Relaxed structures: BaI2

In BaI2, a fraction x of the I atoms was replaced by Br. Every composition used one cell of 6 atoms with 4 of these sites, and the atoms and the lattice relaxed.

BaI2 (I4/mmm), relaxed in r2SCAN+D3(BJ) (our DFT code):
{"group": "I4/mmm", "cell": {"a": 5.843, "c": 8.265}, "sites": [["Ba", "2a", 0, 0, 0], ["I", "4d", 0, 0.5, 0.25]]}

BaI2 (I4/mmm), relaxed in rVV10 (Quantum ESPRESSO):
{"group": "I4/mmm", "cell": {"a": 5.854, "c": 8.281}, "sites": [["Ba", "2a", 0, 0, 0], ["I", "4d", 0, 0.5, 0.25]]}

BaI2 (I4/mmm), relaxed in PBEsol+D3 (GPAW):
{"group": "I4/mmm", "cell": {"a": 5.755, "c": 8.142}, "sites": [["Ba", "2a", 0, 0, 0], ["I", "4d", 0, 0.5, 0.25]]}

BaI2 (started in I4/mmm), relaxed in HSE06+D3 (VASP):
{"group": "Fm-3m", "cell": {"a": 8.257}, "sites": [["Ba", "4a", 0, 0, 0], ["I", "8c", 0.25, 0.25, 0.25]]}

BaI2 (I4/mmm), relaxed in vdW-DF (SIESTA):
{"group": "I4/mmm", "cell": {"a": 5.913, "c": 8.363}, "sites": [["Ba", "2a", 0, 0, 0], ["I", "4d", 0, 0.5, 0.25]]}

Ba2I3Br (P-4m2), relaxed in rVV10 (Quantum ESPRESSO):
{"group": "P-4m2", "cell": {"a": 5.763, "c": 8.155}, "sites": [["Ba", "2g", 0, 0.5, 0.2585], ["Br", "1c", 0.5, 0.5, 0.5], ["I", "1a", 0, 0, 0], ["I", "1b", 0.5, 0.5, 0], ["I", "1d", 0, 0, 0.5]]}

Ba2I3Br (P-4m2), relaxed in PBEsol+D3 (GPAW):
{"group": "P-4m2", "cell": {"a": 5.667, "c": 8.019}, "sites": [["Ba", "2g", 0, 0.5, 0.258], ["Br", "1c", 0.5, 0.5, 0.5], ["I", "1a", 0, 0, 0], ["I", "1b", 0.5, 0.5, 0], ["I", "1d", 0, 0, 0.5]]}

Ba2I3Br (P-4m2), relaxed in HSE06+D3 (VASP):
{"group": "P-4m2", "cell": {"a": 5.748, "c": 8.13}, "sites": [["Ba", "2g", 0, 0.5, 0.258], ["Br", "1c", 0.5, 0.5, 0.5], ["I", "1a", 0, 0, 0], ["I", "1b", 0.5, 0.5, 0], ["I", "1d", 0, 0, 0.5]]}

BaIBr (F-43m), relaxed in r2SCAN+D3(BJ) (our DFT code):
{"group": "F-43m", "cell": {"a": 7.995}, "sites": [["Ba", "4a", 0, 0, 0], ["Br", "4c", 0.25, 0.25, 0.25], ["I", "4d", 0.25, 0.25, 0.75]]}

BaIBr (started in F-43m), relaxed in rVV10 (Quantum ESPRESSO):
{"group": "I-4m2", "cell": {"a": 5.669, "c": 8.019}, "sites": [["Ba", "2a", 0, 0, 0], ["Br", "2d", 0, 0.5, 0.75], ["I", "2c", 0, 0.5, 0.25]]}

BaIBr (started in F-43m), relaxed in PBEsol+D3 (GPAW):
{"group": "I-4m2", "cell": {"a": 5.576, "c": 7.888}, "sites": [["Ba", "2a", 0, 0, 0], ["Br", "2d", 0, 0.5, 0.75], ["I", "2c", 0, 0.5, 0.25]]}

BaIBr (started in F-43m), relaxed in HSE06+D3 (VASP):
{"group": "I-4m2", "cell": {"a": 5.653, "c": 7.998}, "sites": [["Ba", "2a", 0, 0, 0], ["Br", "2d", 0, 0.5, 0.75], ["I", "2c", 0, 0.5, 0.25]]}

BaIBr (F-43m), relaxed in vdW-DF (SIESTA):
{"group": "F-43m", "cell": {"a": 8.098}, "sites": [["Ba", "4a", 0, 0, 0], ["Br", "4c", 0.25, 0.25, 0.25], ["I", "4d", 0.25, 0.25, 0.75]]}

Ba2IBr3 (P-4m2), relaxed in rVV10 (Quantum ESPRESSO):
{"group": "P-4m2", "cell": {"a": 5.561, "c": 7.872}, "sites": [["Ba", "2g", 0, 0.5, 0.2388], ["Br", "1a", 0, 0, 0], ["Br", "1b", 0.5, 0.5, 0], ["Br", "1c", 0.5, 0.5, 0.5], ["I", "1d", 0, 0, 0.5]]}

Ba2IBr3 (P-4m2), relaxed in PBEsol+D3 (GPAW):
{"group": "P-4m2", "cell": {"a": 5.471, "c": 7.744}, "sites": [["Ba", "2g", 0, 0.5, 0.239], ["Br", "1a", 0, 0, 0], ["Br", "1b", 0.5, 0.5, 0], ["Br", "1c", 0.5, 0.5, 0.5], ["I", "1d", 0, 0, 0.5]]}

Ba2IBr3 (P-4m2), relaxed in HSE06+D3 (VASP):
{"group": "P-4m2", "cell": {"a": 5.543, "c": 7.847}, "sites": [["Ba", "2g", 0, 0.5, 0.2392], ["Br", "1a", 0, 0, 0], ["Br", "1b", 0.5, 0.5, 0], ["Br", "1c", 0.5, 0.5, 0.5], ["I", "1d", 0, 0, 0.5]]}

BaBr2 (Fm-3m), relaxed in r2SCAN+D3(BJ) (our DFT code):
{"group": "Fm-3m", "cell": {"a": 7.678}, "sites": [["Ba", "4a", 0, 0, 0], ["Br", "8c", 0.25, 0.25, 0.25]]}

BaBr2 (Fm-3m), relaxed in rVV10 (Quantum ESPRESSO):
{"group": "Fm-3m", "cell": {"a": 7.713}, "sites": [["Ba", "4a", 0, 0, 0], ["Br", "8c", 0.25, 0.25, 0.25]]}

BaBr2 (Fm-3m), relaxed in PBEsol+D3 (GPAW):
{"group": "Fm-3m", "cell": {"a": 7.587}, "sites": [["Ba", "4a", 0, 0, 0], ["Br", "8c", 0.25, 0.25, 0.25]]}

BaBr2 (Fm-3m), relaxed in HSE06+D3 (VASP):
{"group": "Fm-3m", "cell": {"a": 7.682}, "sites": [["Ba", "4a", 0, 0, 0], ["Br", "8c", 0.25, 0.25, 0.25]]}

BaBr2 (Fm-3m), relaxed in vdW-DF (SIESTA):
{"group": "Fm-3m", "cell": {"a": 7.793}, "sites": [["Ba", "4a", 0, 0, 0], ["Br", "8c", 0.25, 0.25, 0.25]]}
